Relaxed structures: Cs2PbSbH

Films of Cs2PbSbH with (010) faces were cut to different thicknesses. Each has the bulk's composition, and bare surfaces. Indices refer to the conventional cell of the ordered crystal (P21/m). The in-plane lattice was held at the bulk's, and all atoms relaxed.

The (010) surface of Cs2PbSbH (P21/m), 7.0 Å film, relaxed in r2SCAN:
15
Lattice="11.4387 0.0353 0 -1.4087 7.4863 0 0 0 17.6378" pbc="T T F"
Sb 8.227 1.583 6.23
Cs 9.618 5.248 6.157
Cs 4.282 1.314 6.316
H 1.904 3.273 6.798
Pb 2.849 4.88 7.228
Cs 0.28 2.076 8.819
Pb 7.976 2.453 8.819
H 8.491 4.338 8.819
Cs 6.12 6.107 8.819
Sb 0.823 6.331 8.819
Pb 2.849 4.88 10.41
H 1.904 3.273 10.84
Cs 4.282 1.314 11.321
Sb 8.227 1.583 11.407
Cs 9.618 5.248 11.48

The (010) surface of Cs2PbSbH (P21/m), 7.0 Å film, relaxed in PBEsol:
15
Lattice="11.2288 -0.0033 0 -1.4077 7.3473 0 0 0 17.6378" pbc="T T F"
Sb 8.056 1.527 6.243
Cs 9.409 5.113 6.186
Cs 4.197 1.265 6.37
H 1.888 3.153 6.827
Pb 2.792 4.79 7.238
Cs 0.264 2.024 8.819
Pb 7.807 2.415 8.819
H 8.353 4.291 8.819
Cs 6.006 5.997 8.819
Sb 0.74 6.186 8.819
Pb 2.792 4.79 10.399
H 1.888 3.153 10.81
Cs 4.197 1.265 11.268
Sb 8.056 1.527 11.394
Cs 9.409 5.113 11.452

The (010) surface of Cs2PbSbH (P21/m), 9.3 Å film, relaxed in r2SCAN:
20
Lattice="11.4387 0.0353 0 -1.4087 7.4863 0 0 0 19.9566" pbc="T T F"
Cs 5 1.141 5.987
Cs 9.408 4.95 6.07
Sb 8.838 0.862 6.62
Pb 2.83 4.567 6.616
H 3.324 3.156 7.832
Sb 1.351 6.097 8.452
Cs 0.32 1.97 8.8
Pb 7.593 2.334 8.767
H 8.636 3.974 8.763
Cs 5.882 5.808 9.25
Cs 4.148 1.714 10.706
H 1.394 3.548 11.194
Pb 2.437 5.187 11.189
Cs 9.71 5.552 11.157
Sb 8.679 1.424 11.505
H 6.706 4.366 12.125
Pb 7.2 2.954 13.341
Sb 1.192 6.659 13.337
Cs 0.622 2.572 13.887
Cs 5.03 6.38 13.969

The (010) surface of Cs2PbSbH (P21/m), 9.3 Å film, relaxed in PBEsol:
20
Lattice="11.2288 -0.0033 0 -1.4077 7.3473 0 0 0 19.9566" pbc="T T F"
Cs 4.911 1.41 6.061
Cs 9.174 4.862 6.207
Pb 2.967 4.798 6.63
Sb 8.531 0.73 6.702
H 3.661 3.544 7.934
Sb 1.213 6.099 8.409
Cs 0.265 1.997 8.692
Pb 7.51 2.299 8.917
H 8.806 3.747 8.859
Cs 5.727 5.676 9.371
Cs 4.094 1.668 10.585
Pb 2.311 5.045 11.04
H 1.015 3.597 11.097
Cs 9.556 5.347 11.264
Sb 8.608 1.245 11.548
H 6.16 3.8 12.022
Pb 6.854 2.546 13.327
Sb 1.29 6.613 13.254
Cs 0.647 2.482 13.75
Cs 4.911 5.934 13.896

The (010) surface of Cs2PbSbH (P21/m), 11.6 Å film, relaxed in r2SCAN:
25
Lattice="11.4387 0.0353 0 -1.4087 7.4863 0 0 0 22.2755" pbc="T T F"
Cs 4.707 1.488 6.012
Cs 9.181 5.186 6.025
Sb 8.547 1.241 6.358
Pb 2.358 4.744 6.744
H 3.249 3.587 7.99
Cs 0.086 2.043 8.646
Pb 7.365 2.444 8.744
H 8.3 4.16 8.711
Sb 1.184 6.409 8.702
Cs 5.673 6.004 8.781
Sb 8.736 1.237 11.138
Cs 4.28 1.685 11.138
H 1.227 3.625 11.138
Pb 2.411 5.124 11.138
Cs 9.649 5.228 11.138
Pb 7.365 2.444 13.531
Cs 5.673 6.004 13.494
Cs 0.086 2.043 13.629
H 8.3 4.16 13.565
Sb 1.184 6.409 13.574
H 3.249 3.587 14.286
Pb 2.358 4.744 15.531
Sb 8.547 1.241 15.917
Cs 4.707 1.488 16.263
Cs 9.181 5.186 16.251

The (010) surface of Cs2PbSbH (P21/m), 11.6 Å film, relaxed in PBEsol:
25
Lattice="11.2288 -0.0033 0 -1.4077 7.3473 0 0 0 22.2755" pbc="T T F"
Cs 4.6 1.424 6.137
Cs 8.995 5.062 6.139
Sb 8.371 1.185 6.431
Pb 2.393 4.585 6.854
H 3.265 3.512 8.205
Cs 0.089 1.998 8.667
Sb 1.095 6.277 8.702
Pb 7.2 2.38 8.803
H 8.108 4.107 8.761
Cs 5.539 5.878 8.858
Sb 8.617 1.204 11.138
Cs 4.132 1.649 11.138
H 1.124 3.523 11.138
Pb 2.313 5.029 11.138
Cs 9.463 5.11 11.138
Cs 5.539 5.878 13.418
Pb 7.2 2.38 13.472
H 8.108 4.107 13.515
Cs 0.089 1.998 13.609
Sb 1.095 6.277 13.573
H 3.265 3.512 14.071
Pb 2.393 4.585 15.422
Sb 8.371 1.185 15.845
Cs 4.6 1.424 16.138
Cs 8.995 5.062 16.137

The (010) surface of Cs2PbSbH (P21/m), 13.9 Å film, relaxed in r2SCAN:
30
Lattice="11.4387 0.0353 0 -1.4087 7.4863 0 0 0 24.5944" pbc="T T F"
Cs 4.968 1.245 5.933
Cs 9.41 4.968 6.011
Sb 8.79 1.007 6.412
Pb 2.561 4.488 6.634
H 3.456 3.308 7.85
Sb 1.438 6.155 8.612
Cs 0.291 1.827 8.724
Pb 7.547 2.279 8.73
H 8.533 3.96 8.682
Cs 5.84 5.808 8.822
Cs 4.37 1.525 10.884
H 1.537 3.44 11.066
Cs 9.79 5.205 11.054
Sb 8.834 1.084 11.214
Pb 2.615 5.031 11.169
Pb 7.415 2.49 13.426
Sb 1.196 6.437 13.38
Cs 0.24 2.317 13.54
H 8.493 4.082 13.528
Cs 5.661 5.997 13.71
Cs 4.19 1.714 15.772
H 1.497 3.562 15.913
Pb 2.484 5.242 15.864
Cs 9.739 5.694 15.871
Sb 8.592 1.366 15.983
H 6.574 4.213 16.745
Pb 7.469 3.034 17.96
Sb 1.24 6.515 18.182
Cs 0.62 2.553 18.584
Cs 5.062 6.277 18.662

The (010) surface of Cs2PbSbH (P21/m), 13.9 Å film, relaxed in PBEsol:
30
Lattice="11.2288 -0.0033 0 -1.4077 7.3473 0 0 0 24.5944" pbc="T T F"
Cs 4.823 1.26 6.055
Cs 9.215 4.917 6.149
Sb 8.585 1.044 6.47
Pb 2.503 4.402 6.718
H 3.458 3.324 7.996
Sb 1.323 6.087 8.648
Cs 0.263 1.817 8.741
Pb 7.352 2.254 8.803
H 8.296 3.958 8.757
Cs 5.667 5.722 8.835
Cs 4.254 1.507 10.941
H 1.453 3.359 11.045
Pb 2.531 4.956 11.144
Cs 9.579 5.077 11.095
Sb 8.685 1.046 11.203
Sb 1.136 6.298 13.391
Cs 0.242 2.267 13.499
Pb 7.29 2.388 13.45
H 8.368 3.985 13.549
Cs 5.568 5.837 13.653
Cs 4.155 1.622 15.76
H 1.525 3.386 15.837
Pb 2.469 5.09 15.792
Sb 8.498 1.257 15.946
Cs 9.558 5.527 15.854
H 6.363 4.02 16.599
Pb 7.318 2.942 17.876
Sb 1.236 6.3 18.124
Cs 0.607 2.427 18.445
Cs 4.998 6.084 18.54

The (010) surface of Cs2PbSbH (P21/m), 13.9 Å film, relaxed in r2SCAN+rVV10:
30
Lattice="11.2706 0.0941 0 -1.3492 7.3822 0 0 0 24.5944" pbc="T T F"
Cs 5.058 0.977 6.002
Cs 9.513 4.714 6.051
Sb 8.884 0.75 6.521
Pb 2.759 4.155 6.761
H 3.577 3.001 8.053
Sb 1.574 5.911 8.618
Pb 7.576 2.12 8.728
H 8.599 3.766 8.674
Cs 0.436 1.649 8.893
Cs 5.905 5.584 8.98
Cs 4.38 1.465 10.803
Cs 9.72 5.134 10.989
H 1.579 3.335 11.176
Pb 2.667 4.915 11.248
Sb 8.749 1.033 11.293
Pb 7.254 2.562 13.346
Sb 1.173 6.444 13.301
H 8.343 4.141 13.418
Cs 0.201 2.342 13.605
Cs 5.542 6.011 13.791
Cs 4.016 1.892 15.614
Cs 9.485 5.827 15.701
H 1.322 3.711 15.92
Pb 2.346 5.356 15.866
Sb 8.348 1.565 15.976
H 6.345 4.475 16.541
Pb 7.162 3.322 17.833
Sb 1.038 6.726 18.074
Cs 0.408 2.762 18.544
Cs 4.863 6.499 18.593
